Computed properties of VNbCN (P3m1)

VNbCN was derived from TaNbN2 (P-6m2; itself made from NbN by substitution) by making a 1 + 1 superlattice of N and C (0001) planes, then replacing Ta by V.

How was it computed?
Structure relaxed by PBE in the program Quantum ESPRESSO. Relaxed separately: the machine-learned potential MACE-MPA-0.

Computing times, on virtual CPUs of a shared server
Method | k-points | One run
PBE (Quantum ESPRESSO) | 15×15×7 | 83 s on 2 CPUs
MACE-MPA-0 | n/a | under 1 s on 1 CPU
One run is the wall time to compute the 4-atom cell from scratch, at fixed geometry with those k-points, plus any analysis of its bands, orbitals and charges, which differs between methods.

The density of states is a broadened average over interpolated bands, and can be 20% or more from the value at the Fermi level itself. The formation energy's elemental references include diamond-cubic C. The Fermi velocity is from interpolated bands, which at times puts it 10 to 20% too low.

Where are the atoms?
data_VNbCN
_symmetry_space_group_name_H-M 'P3m1'
_symmetry_Int_Tables_number 156
_cell_length_a 2.912
_cell_length_b 2.912
_cell_length_c 5.517
_cell_angle_alpha 90
_cell_angle_beta 90
_cell_angle_gamma 120
loop_
_atom_site_label
_atom_site_fract_x
_atom_site_fract_y
_atom_site_fract_z
C1 0.3333 0.6667 0.766
N1 0.3333 0.6667 0.2366
Nb1 0.6667 0.3333 0.5003
V1 0.6667 0.3333 0.9971

What does the calculation predict?
Property | Method and value
Formation energy (eV/atom) | PBE gives −0.639, MACE-MPA-0 gives −0.525
Volume per atom (Å³) | PBE gives 10.13, MACE-MPA-0 gives 10.12
Bulk modulus (GPa) | MACE-MPA-0 gives 298
Density of states at E_F (states/eV per atom) | PBE gives 0.67
Mean Fermi velocity (10⁵ m/s) | PBE gives 2.7

It has no band gap in PBE, and the states at the Fermi level are mainly V d and Nb d.

What is known of its stability?
At 0 K, MACE-MPA-0 finds no imaginary vibration in a supercell of 16 atoms.